Computed properties of Mn3SnO (P-4m2)

Mn3SnO was derived from Mn3AgN (Pm-3m) by replacing Ag by Sn, then replacing N by O.

How was it computed?
We optimised the atoms and lattice with plane-wave PBE in VASP, keeping the symmetry. We then ran PBE+U (GPAW; U = 3.9 eV on Mn 3d) and LAK (VASP) on the result.

Computing times, on virtual CPUs of a shared server
Method | k-points | One run
PBE (VASP) | 8×8×4 | not given
PBE+U (GPAW) | 8×8×4 | 3.8 min on 8 CPUs
LAK (VASP) | 8×8×4 | not given
HSE06 (VASP) | 4×4×2 | not given
One run is the wall time to compute the 10-atom cell from scratch, at fixed geometry with those k-points, plus any analysis of its bands, orbitals and charges, which differs between methods.

The density of states is a broadened average over interpolated bands, and can be 20% or more from the value at the Fermi level itself. The formation energy's elemental references include antiferromagnetic fcc Mn. Bulk Mn3SnO was computed with one antiparallel order, which can lower its symmetry. At its relaxed geometry under PBE, the parallel order ends about 115 meV per magnetic atom higher, and no other order was tried.

Where are the atoms?
The crystal is tetragonal (P-4m2). Its 10-atom cell in POSCAR format:
Mn3SnO
1.0
-4.0357 0 0
0 -4.0357 0
0 0 8.9572
O Mn Sn
2 6 2
Direct
0.5 0.5 0.25
0.5 0.5 0.75
0 0.5 0.259
0.5 0.5 0
0.5 0 0.241
0 0.5 0.759
0.5 0.5 0.5
0.5 0 0.741
0 0 0
0 0 0.5

What does the calculation predict?
Property | Method and value
Formation energy (eV/atom) | PBE gives −0.322
Volume per atom (Å³) | PBE gives 14.59
Density of states within 0.4 eV of E_F (states/eV per atom) | PBE gives 0.77, PBE+U gives 0.21, LAK gives 0.30

It has no band gap in PBE, and the states at the Fermi level are mainly Mn d. In GPAW, PBE gives a formation energy of −0.246 eV/atom.